Relaxed structures: MoO3

In MoO3, every O atom was replaced by S or Se. Each began in the structure of MoO3, and the atoms and the lattice relaxed within its symmetry.

MoSe3 (P21/c), relaxed in r2SCAN:
{"group": "P2_1/c", "cell": {"a": 8.672, "b": 9.04, "c": 12.663, "beta": 132.64}, "sites": [["Mo", "4e", 0.0014, 0.0136, 0.2514], ["Mo", "4e", 0.493, 0.0133, 0.2451], ["Se", "4e", 0.1296, 0.7403, 0.7678], ["Se", "4e", 0.1331, 0.5458, 0.9993], ["Se", "4e", 0.148, 0.5218, 0.5028], ["Se", "4e", 0.3202, 0.1169, 0.3218], ["Se", "4e", 0.339, 0.0895, 0.8392], ["Se", "4e", 0.4604, 0.737, 0.8112]]}

MoSe3 (P21/c), relaxed in HISS:
{"group": "P2_1/c", "cell": {"a": 8.572, "b": 8.903, "c": 12.563, "beta": 132.4}, "sites": [["Mo", "4e", 0.0012, 0.012, 0.25], ["Mo", "4e", 0.4946, 0.0119, 0.2468], ["Se", "4e", 0.1348, 0.5406, 0.001], ["Se", "4e", 0.1375, 0.7414, 0.7705], ["Se", "4e", 0.1468, 0.5235, 0.5036], ["Se", "4e", 0.3135, 0.1232, 0.3148], ["Se", "4e", 0.3354, 0.1024, 0.8363], ["Se", "4e", 0.4564, 0.7395, 0.8137]]}

MoSe3 (P21/c), relaxed in HSE06:
{"group": "P2_1/c", "cell": {"a": 8.609, "b": 8.955, "c": 12.612, "beta": 132.49}, "sites": [["Mo", "4e", 0.0009, 0.0149, 0.2501], ["Mo", "4e", 0.4927, 0.0149, 0.2451], ["Se", "4e", 0.1338, 0.5404, 0.9995], ["Se", "4e", 0.135, 0.7391, 0.7717], ["Se", "4e", 0.1478, 0.5166, 0.5026], ["Se", "4e", 0.3143, 0.1228, 0.3159], ["Se", "4e", 0.3362, 0.0938, 0.8365], ["Se", "4e", 0.4516, 0.7362, 0.8069]]}
